Computed properties of TiMoWSnS8 (P-1)

This crystal was built from TiMo2SnS8 (C2/m; itself made from SnS2 by substitution) by replacing 50% of the Mo by W in an ordered pattern.

r2SCAN: meta-GGA DFT (VASP), gave the structure
PBE: plane-wave DFT (GPAW), relaxed for itself
PET-MAD-S 1.6: machine-learned potential, relaxed for itself

Computing times, on virtual CPUs of a shared server
Method | k-points | One run
r2SCAN (VASP) | 6×6×5 | not given
r2SCAN (GPAW) | 6×6×5 | 11 min on 8 CPUs
PBE (GPAW) | 6×6×5 | 4.2 min on 8 CPUs
r2SCAN+rVV10 (VASP) | 6×6×5 | not given
PET-MAD-S 1.6 | n/a | under 1 s on 1 CPU
One run is the wall time to compute the 12-atom cell from scratch, at fixed geometry with those k-points, plus any analysis of its bands, orbitals and charges, which differs between methods.

A machine-learned potential finds that this structure, once disturbed, distorts and gains at least 12 meV per atom. The density of states is a broadened average over interpolated bands, and can be 20% or more from the value at the Fermi level itself. The formation energy's elemental references include the S8 molecule.

The crystal is triclinic (P-1). Its primitive cell in POSCAR format:
TiMoWSnS8
1.0
-3.3357 -5.9036 -0.0086
3.3224 -5.8963 0.001
0.0139 3.8924 6.3234
S Ti W Mo Sn
8 1 1 1 1
Direct
0.2431 0.244 0.2322
0.7447 0.2329 0.2254
0.2291 0.7459 0.2206
0.2561 0.2605 0.7693
0.7569 0.756 0.7678
0.2553 0.7671 0.7746
0.7709 0.2541 0.7794
0.7439 0.7395 0.2307
0.5 0.5 0
0 0.5 0
0.5 0 0
0.5 0.5 0.5

Formation energy (eV/atom): r2SCAN gives −0.775, PBE gives −0.671, PET-MAD-S 1.6 gives −0.821
Volume per atom (Å³): r2SCAN gives 20.69, PBE gives 21.03, PET-MAD-S 1.6 gives 20.50
Bulk modulus (GPa): PET-MAD-S 1.6 gives 44
Density of states within 0.4 eV of E_F (states/eV per atom): r2SCAN gives 0.43, PBE gives 0.46

It has no band gap in r2SCAN, and the states at the Fermi level are mainly Mo d, S p and W d. The tight-binding model GFN1-xTB disagrees on the density of states within 0.4 eV of E_F, giving 0.62 states/eV per atom.

At 0 K, local-orbital PBE in the program CP2K finds it unstable, with imaginary vibration at the zone centre (down to 45i cm⁻¹).